Relaxed structures: DySe

The outermost plane of Dy on both faces of a (001) film of DySe was replaced by Y, La or Er. The film has 8 atoms in its cell. They relaxed, at the in-plane lattice that an earlier step gave it.

A (001) film of DySe, about 12 Å thick, spin-polarized, relaxed in PBEsol:
8
Lattice="4.072 0 0 0 4.072 0 0 0 21.638" pbc="T T F"
Se 0 0 6.404
Dy 2.036 2.036 6.69
Dy 0 0 9.366
Se 2.036 2.036 9.433
Se 0 0 12.205
Dy 2.036 2.036 12.272
Dy 0 0 14.948
Se 2.036 2.036 15.234

A (001) film of DySe, about 12 Å thick, spin-polarized, relaxed in r2SCAN (doubtful: the cells may be in different spin or electronic states, so their differences needn't come from the stated change):
8
Lattice="4.072 0 0 0 4.072 0 0 0 21.638" pbc="T T F"
Se 0 0 6.285
Dy 2.036 2.036 6.584
Dy 0 0 9.341
Se 2.036 2.036 9.38
Se 0 0 12.258
Dy 2.036 2.036 12.297
Dy 0 0 15.054
Se 2.036 2.036 15.353

A (001) film of DySe, about 12 Å thick, with Y for the outermost Dy, spin-polarized, relaxed in PBEsol:
8
Lattice="4.072 0 0 0 4.072 0 0 0 21.8828" pbc="T T F"
Se 0 0 6.467
Y 2.036 2.036 6.867
Dy 0 0 9.45
Se 2.036 2.036 9.587
Se 0 0 12.296
Dy 2.036 2.036 12.433
Y 0 0 15.016
Se 2.036 2.036 15.416

A (001) film of DySe, about 12 Å thick, with Y for the outermost Dy, spin-polarized, relaxed in r2SCAN (doubtful: the cells may be in different spin or electronic states, so their differences needn't come from the stated change):
8
Lattice="4.072 0 0 0 4.072 0 0 0 21.8828" pbc="T T F"
Se 0 0 6.374
Y 2.036 2.036 6.783
Dy 0 0 9.402
Se 2.036 2.036 9.552
Se 0 0 12.331
Dy 2.036 2.036 12.481
Y 0 0 15.1
Se 2.036 2.036 15.509
